Relaxed structures: TiTaCN

In TiTaCN, one C atom in 7 was replaced by B, F or S. All runs used one cell of 28 atoms, in which the atoms and the lattice relaxed.

B substituting for C in TiTaCN (R3m), 1 in 7, relaxed in r2SCAN:
{"group": "R3", "cell": {"a": 8.17, "c": 15.206}, "sites": [["B", "3a", 0, 0, 0.2887], ["C", "9b", 0.0472, 0.2373, 0.9541], ["C", "9b", 0.1432, 0.7136, 0.2873], ["N", "3a", 0, 0, 0.7853], ["N", "9b", 0.0491, 0.239, 0.4519], ["N", "9b", 0.1436, 0.7157, 0.7849], ["Ta", "3a", 0, 0, 0.5382], ["Ta", "9b", 0.0477, 0.2381, 0.2043], ["Ta", "9b", 0.1426, 0.7141, 0.5387], ["Ti", "3a", 0, 0, 0.0317], ["Ti", "9b", 0.0468, 0.2379, 0.6979], ["Ti", "9b", 0.1403, 0.715, 0.033]]}

B substituting for C in TiTaCN (R3m), 1 in 7, relaxed in PBEsol:
{"group": "R3", "cell": {"a": 8.124, "c": 15.094}, "sites": [["B", "3a", 0, 0, 0.7111], ["C", "9b", 0.0472, 0.8097, 0.379], ["C", "9b", 0.1431, 0.4291, 0.7122], ["N", "3a", 0, 0, 0.2154], ["N", "9b", 0.0492, 0.8105, 0.8823], ["N", "9b", 0.1436, 0.4279, 0.2155], ["Ta", "3a", 0, 0, 0.4621], ["Ta", "9b", 0.0475, 0.8095, 0.1284], ["Ta", "9b", 0.142, 0.4275, 0.463], ["Ti", "3a", 0, 0, 0.9678], ["Ti", "9b", 0.0485, 0.8062, 0.6327], ["Ti", "9b", 0.1426, 0.4289, 0.9681]]}

F substituting for C in TiTaCN (R3m), 1 in 7, relaxed in r2SCAN:
{"group": "R3", "cell": {"a": 8.193, "c": 15.233}, "sites": [["C", "9b", 0.0522, 0.8084, 0.0943], ["C", "9b", 0.1418, 0.4233, 0.4257], ["F", "3a", 0, 0, 0.4261], ["N", "3a", 0, 0, 0.9284], ["N", "9b", 0.0517, 0.815, 0.5948], ["N", "9b", 0.1484, 0.4289, 0.9321], ["Ta", "3a", 0, 0, 0.1752], ["Ta", "9b", 0.0441, 0.8078, 0.8408], ["Ta", "9b", 0.1195, 0.405, 0.1852], ["Ti", "3a", 0, 0, 0.6839], ["Ti", "9b", 0.0465, 0.7854, 0.3377], ["Ti", "9b", 0.1424, 0.4309, 0.6849]]}

F substituting for C in TiTaCN (R3m), 1 in 7, relaxed in PBEsol:
{"group": "R3", "cell": {"a": 8.14, "c": 15.141}, "sites": [["C", "9b", 0.0517, 0.8089, 0.0942], ["C", "9b", 0.1418, 0.4238, 0.4259], ["F", "3a", 0, 0, 0.4198], ["N", "3a", 0, 0, 0.929], ["N", "9b", 0.0526, 0.8144, 0.5961], ["N", "9b", 0.1467, 0.4289, 0.9323], ["Ta", "3a", 0, 0, 0.1763], ["Ta", "9b", 0.0443, 0.8075, 0.8414], ["Ta", "9b", 0.1228, 0.4086, 0.1853], ["Ti", "3a", 0, 0, 0.6828], ["Ti", "9b", 0.0469, 0.7859, 0.338], ["Ti", "9b", 0.1419, 0.4307, 0.6841]]}

S substituting for C in TiTaCN (R3m), 1 in 7, relaxed in r2SCAN:
{"group": "R3", "cell": {"a": 8.261, "c": 15.298}, "sites": [["C", "9b", 0.0484, 0.8095, 0.0951], ["C", "9b", 0.1428, 0.4271, 0.4258], ["N", "3a", 0, 0, 0.9285], ["N", "9b", 0.0548, 0.8171, 0.5947], ["N", "9b", 0.1508, 0.4275, 0.9313], ["S", "3a", 0, 0, 0.4244], ["Ta", "3a", 0, 0, 0.1747], ["Ta", "9b", 0.0451, 0.8096, 0.8414], ["Ta", "9b", 0.119, 0.4056, 0.1836], ["Ti", "3a", 0, 0, 0.6852], ["Ti", "9b", 0.0444, 0.7812, 0.3394], ["Ti", "9b", 0.1432, 0.4313, 0.6845]]}

S substituting for C in TiTaCN (R3m), 1 in 7, relaxed in PBEsol:
{"group": "R3", "cell": {"a": 8.206, "c": 15.184}, "sites": [["C", "9b", 0.0487, 0.2395, 0.8119], ["C", "9b", 0.1428, 0.7144, 0.1437], ["N", "3a", 0, 0, 0.6424], ["N", "9b", 0.0562, 0.2387, 0.3062], ["N", "9b", 0.1512, 0.7225, 0.6429], ["S", "3a", 0, 0, 0.1487], ["Ta", "3a", 0, 0, 0.3953], ["Ta", "9b", 0.0493, 0.2584, 0.0538], ["Ta", "9b", 0.1427, 0.7122, 0.3962], ["Ti", "3a", 0, 0, 0.8882], ["Ti", "9b", 0.0451, 0.2359, 0.5547], ["Ti", "9b", 0.1171, 0.7144, 0.8991]]}
